Crystal record: Be6Hg2MgZn3Te12 (Cm)

Be6Hg2MgZn3Te12 was derived from Be3HgZn2Te6 (P3m1; itself made from ZnTe by substitution) by replacing 25% of the Zn by Mg in an ordered pattern.

The DFT code relaxed the cell in HSE06, with the DFT code's soft PAW datasets, plane waves to 420 eV, Gaussian smearing of 0.02 eV. A copy was also relaxed with r2SCAN.

Computing times, on virtual CPUs of a shared AMD EPYC server
Method | k-points | One run
HSE06 | 5×5×5 | 1.9 min on 16 CPUs
r2SCAN | 5×5×5 | 2.3 min on 6 CPUs
r2SCAN+SOC | 5×5×5 | 94 s on 16 CPUs
HSEsol | 4×4×4 | 94 s on 16 CPUs
One run is the wall time to compute the 24-atom cell from scratch, at fixed geometry with those k-points, plus any analysis of its bands, orbitals and charges, which differs between methods. Semilocal runs correct the energies, forces and stresses of HSEsol for a coarse k-mesh, and a single run's time leaves them out.

Spin-orbit coupling is left out of the properties listed below, though the crystal holds Hg and Te.

The crystal is monoclinic (Cm). Its primitive cell in extended XYZ format, in Å:
24
Lattice="-2.1033 3.643 0 -6.3004 -3.6376 0.0002 4.2013 -0.003 21.0941" pbc="T T T"
Be -6.302 -1.21 0.113
Be -2.103 -1.214 0.102
Be -4.201 -2.425 3.316
Be -2.102 1.215 3.306
Be -4.188 -2.418 10.546
Be -2.111 1.21 10.572
Mg 0.005 2.432 14.133
Zn -2.104 -1.215 14.062
Zn 2.126 1.227 17.816
Zn -2.128 1.2 17.781
Te -6.299 -1.208 2.562
Te -2.103 -1.214 2.554
Te -4.204 -2.427 5.741
Te -2.102 1.215 5.73
Te -0.003 2.427 9.831
Te -2.093 -1.209 9.818
Te -4.16 -2.402 12.977
Te -2.143 1.192 13.021
Te 0 2.429 16.873
Te -2.101 -1.213 16.727
Te 2.105 1.216 20.454
Te -2.113 1.209 20.432
Hg -0.006 2.425 7.067
Hg -2.099 -1.212 7.052

Property | Method and value
Band gap (eV) | HSE06 gives 1.57, r2SCAN gives 1.16
Formation energy (eV/atom) | HSE06 gives −0.459, r2SCAN gives −0.423
Volume per atom (Å³) | HSE06 gives 26.90, r2SCAN gives 27.01
Harmonic-mean hole mass (m_e) | HSE06 gives 0.44, r2SCAN gives 0.46

In HSE06 the gap is direct in this ordered cell. PBEsol in a DFT program disagrees on the formation energy, giving −0.299 eV/atom.